Relaxed structures: CoPt

Films of CoPt with (11-20) faces were cut to different thicknesses. Each has the bulk's composition, and bare surfaces. Indices refer to the conventional cell of the ordered crystal (R3m). On the cubic axes of the simpler crystal in which Co and Pt aren't told apart, (11-20) is of the type {110}. The in-plane lattice was held at the bulk's, and all atoms relaxed.

CoPt (R3m), spin-polarized, relaxed in r2SCAN:
{"group": "R3m", "cell": {"a": 2.679, "c": 51.86}, "sites": [["Co", "3a", 0, 0, 0.2466], ["Co", "3a", 0, 0, 0.5055], ["Co", "3a", 0, 0, 0.8765], ["Co", "3a", 0, 0, 0.9967], ["Pt", "3a", 0, 0, 0.1316], ["Pt", "3a", 0, 0, 0.3703], ["Pt", "3a", 0, 0, 0.6219], ["Pt", "3a", 0, 0, 0.751]]}

The (11-20) surface of CoPt (R3m), 4.0 Å film, spin-polarized, relaxed in r2SCAN:
24
Lattice="17.3545 0.0119 0 -0.4168 4.6215 0 0 0 15.6628" pbc="T T F"
Pt 15.3 0.601 6.531
Pt 10.433 1.782 6.527
Pt 12.662 3.52 6.505
Pt 1.938 3.983 6.533
Co 8.459 0.085 6.714
Co 4.375 1.074 6.714
Co -0.104 2.29 6.681
Co 6.213 2.879 6.755
Co 6.418 0.571 7.831
Pt 12.86 1.216 7.831
Pt 2.11 1.673 7.831
Co 8.327 2.481 7.831
Pt 15.07 2.894 7.831
Co 4.117 3.319 7.831
Pt 10.271 4.113 7.831
Co -0.3 4.579 7.831
Co 8.459 0.085 8.949
Co 4.375 1.074 8.949
Co 6.213 2.879 8.908
Co -0.104 2.29 8.981
Pt 15.3 0.601 9.132
Pt 10.433 1.782 9.136
Pt 1.938 3.983 9.129
Pt 12.662 3.52 9.158

The (11-20) surface of CoPt (R3m), 4.0 Å film, spin-polarized, relaxed in PBEsol:
24
Lattice="17.1177 0.0001 0 -0.4142 4.5933 0 0 0 15.6628" pbc="T T F"
Pt 15.085 0.584 6.505
Pt 10.32 1.722 6.497
Pt 12.501 3.453 6.485
Pt 1.872 4.018 6.521
Co 8.383 0.028 6.731
Co 4.306 1.136 6.739
Co -0.127 2.283 6.702
Co 6.126 2.86 6.751
Co 6.339 0.565 7.831
Pt 12.694 1.154 7.831
Pt 2.068 1.724 7.831
Co 8.209 2.347 7.831
Pt 14.831 2.871 7.831
Co 4.064 3.394 7.831
Pt 10.162 4.028 7.831
Co -0.325 4.573 7.831
Co 8.383 0.028 8.931
Co 4.306 1.136 8.924
Co 6.126 2.86 8.912
Co -0.127 2.283 8.961
Pt 1.872 4.018 9.142
Pt 15.085 0.584 9.157
Pt 10.32 1.722 9.165
Pt 12.501 3.453 9.178

The (11-20) surface of CoPt (R3m), 5.3 Å film, spin-polarized, relaxed in r2SCAN:
32
Lattice="17.3545 0.0119 0 -0.4168 4.6215 0 0 0 16.9941" pbc="T T F"
Pt 12.695 3.47 6.449
Pt 15.326 0.65 6.468
Pt 10.434 1.64 6.478
Pt 1.88 4.095 6.492
Co -0.129 2.327 6.759
Co 4.341 1.134 6.876
Co 6.212 2.889 6.918
Co 8.098 4.626 6.862
Pt 12.883 1.158 7.714
Pt 15.039 2.943 7.726
Pt 10.342 3.967 7.71
Co 0.074 0.014 7.755
Co 6.422 0.579 7.822
Pt 2.085 1.785 7.751
Co 8.333 2.276 7.774
Co 4.11 3.504 7.757
Co 4.318 1.193 9.237
Co -0.134 2.325 9.239
Co 6.214 2.89 9.173
Pt 1.877 4.096 9.243
Co 8.125 4.587 9.22
Pt 15.247 0.632 9.269
Pt 10.55 1.656 9.284
Pt 12.675 3.468 9.28
Co 6.42 0.579 10.076
Co 8.306 2.315 10.132
Co 4.133 3.445 10.118
Co 0.08 0.016 10.235
Pt 12.904 1.159 10.546
Pt 2.089 1.784 10.502
Pt 15.118 2.961 10.526
Pt 10.226 3.951 10.516

The (11-20) surface of CoPt (R3m), 5.3 Å film, spin-polarized, relaxed in PBEsol:
32
Lattice="17.1177 0.0001 0 -0.4142 4.5933 0 0 0 16.9941" pbc="T T F"
Pt 15.106 0.638 6.479
Pt 10.294 1.605 6.486
Pt 12.51 3.424 6.461
Pt 1.871 4.085 6.524
Co -0.127 2.345 6.776
Co 4.303 1.185 6.867
Co 6.127 2.857 6.904
Co 7.964 4.531 6.861
Pt 12.704 1.125 7.726
Pt 2.058 1.787 7.747
Pt 14.825 2.92 7.736
Pt 10.187 3.911 7.726
Co 0.069 0.042 7.791
Co 6.343 0.568 7.824
Co 8.209 2.209 7.789
Co 4.067 3.514 7.78
Co 4.274 1.217 9.214
Co -0.138 2.339 9.203
Co 6.136 2.865 9.17
Pt 1.851 4.084 9.247
Co 8.002 4.505 9.205
Pt 15.032 0.623 9.258
Pt 10.394 1.615 9.268
Pt 12.497 3.422 9.268
Co 6.334 0.561 10.09
Co 8.171 2.234 10.133
Co 4.096 3.482 10.127
Co 0.08 0.049 10.218
Pt 12.717 1.127 10.533
Pt 2.078 1.789 10.47
Pt 14.898 2.935 10.515
Pt 10.087 3.902 10.508

The (11-20) surface of CoPt (R3m), 6.7 Å film, spin-polarized, relaxed in r2SCAN:
40
Lattice="17.3545 0.0119 0 -0.4168 4.6215 0 0 0 18.3255" pbc="T T F"
Pt 15.326 0.631 6.479
Pt 10.397 1.677 6.487
Pt 12.673 3.471 6.456
Pt 1.937 4.063 6.527
Co 8.434 0.016 6.839
Co 4.4 1.143 6.849
Co -0.095 2.309 6.76
Co 6.202 2.891 6.906
Pt 12.869 1.158 7.685
Pt 2.123 1.755 7.745
Pt 15.056 2.929 7.704
Pt 10.28 4.004 7.69
Co 0.087 0.025 7.823
Co 8.297 2.313 7.85
Co 6.42 0.569 7.946
Co 4.133 3.465 7.867
Pt 15.289 0.616 9.163
Co 4.383 1.272 9.163
Pt 10.481 1.686 9.163
Co -0.149 2.369 9.163
Co 6.227 2.892 9.163
Pt 12.665 3.467 9.163
Pt 1.879 4.075 9.163
Co 8.136 4.488 9.163
Co 6.42 0.569 10.379
Co 0.087 0.025 10.502
Co 8.297 2.313 10.476
Co 4.133 3.465 10.458
Pt 12.869 1.158 10.64
Pt 2.123 1.755 10.58
Pt 15.056 2.929 10.621
Pt 10.28 4.004 10.636
Co 6.202 2.891 11.42
Co 8.434 0.016 11.487
Co 4.4 1.143 11.477
Co -0.095 2.309 11.566
Pt 15.326 0.631 11.847
Pt 10.397 1.677 11.838
Pt 1.937 4.063 11.799
Pt 12.673 3.471 11.87

The (11-20) surface of CoPt (R3m), 6.7 Å film, spin-polarized, relaxed in PBEsol:
40
Lattice="17.1177 0.0001 0 -0.4142 4.5933 0 0 0 18.3255" pbc="T T F"
Pt 15.109 0.61 6.49
Pt 10.256 1.662 6.499
Pt 12.497 3.437 6.466
Pt 1.909 4.053 6.541
Co 8.307 0.002 6.842
Co 4.344 1.143 6.847
Co -0.088 2.305 6.757
Co 6.116 2.853 6.89
Pt 12.693 1.139 7.699
Pt 14.855 2.899 7.719
Pt 10.13 3.963 7.71
Co 0.101 0.021 7.815
Pt 2.098 1.762 7.754
Co 6.332 0.564 7.944
Co 8.161 2.273 7.875
Co 4.097 3.462 7.872
Pt 15.083 0.597 9.163
Co 4.299 1.231 9.163
Pt 10.344 1.665 9.163
Co -0.146 2.337 9.163
Co 6.123 2.867 9.163
Pt 12.495 3.436 9.163
Pt 1.855 4.062 9.163
Co 8.011 4.486 9.163
Co 6.332 0.564 10.382
Co 0.101 0.021 10.511
Co 8.161 2.273 10.451
Co 4.097 3.462 10.453
Pt 12.693 1.139 10.627
Pt 2.098 1.762 10.572
Pt 14.855 2.899 10.606
Pt 10.13 3.963 10.615
Co 6.116 2.853 11.435
Co 8.307 0.002 11.484
Co 4.344 1.143 11.478
Co -0.088 2.305 11.568
Pt 15.109 0.61 11.836
Pt 10.256 1.662 11.826
Pt 1.909 4.053 11.784
Pt 12.497 3.437 11.86
